Relaxed structures: TiRu2Al

Films of TiRu2Al with (110) faces were cut to different thicknesses. Each has the bulk's composition, and bare surfaces. The in-plane lattice was held at the bulk's, and all atoms relaxed.

The (110) surface of TiRu2Al (P4/mmm), 4.3 Å film, relaxed in r2SCAN (VASP):
8
Lattice="6.0241 0 0 0 4.2927 0 0 0 15.1342" pbc="T T F"
Ti 0 2.146 6.532
Al 3.012 2.146 6.472
Ru 1.508 0 6.59
Ru 4.516 0 6.59
Ru 1.508 2.146 8.545
Ru 4.516 2.146 8.545
Ti 0 0 8.602
Al 3.012 0 8.662

The (110) surface of TiRu2Al (P4/mmm), 6.4 Å film, relaxed in r2SCAN (VASP):
12
Lattice="6.0241 0 0 0 4.2927 0 0 0 17.2684" pbc="T T F"
Ti 0 2.146 6.522
Al 3.012 2.146 6.488
Ru 1.553 0 6.567
Ru 4.472 0 6.567
Ti 0 0 8.634
Al 3.012 0 8.634
Ru 1.493 2.146 8.634
Ru 4.531 2.146 8.634
Ru 1.553 0 10.701
Ru 4.472 0 10.701
Ti 0 2.146 10.746
Al 3.012 2.146 10.78

The (110) surface of TiRu2Al (P4/mmm), 8.5 Å film, relaxed in r2SCAN (VASP):
16
Lattice="6.0241 0 0 0 4.2927 0 0 0 19.4026" pbc="T T F"
Ti 0 2.146 6.509
Al 3.012 2.146 6.527
Ru 1.552 0 6.554
Ru 4.472 0 6.554
Ti 0 0 8.589
Ru 1.503 2.146 8.635
Ru 4.521 2.146 8.635
Al 3.012 0 8.657
Al 3.012 2.146 10.745
Ru 1.503 0 10.767
Ru 4.521 0 10.767
Ti 0 2.146 10.814
Ru 1.552 2.146 12.848
Ru 4.472 2.146 12.848
Ti 0 0 12.894
Al 3.012 0 12.875
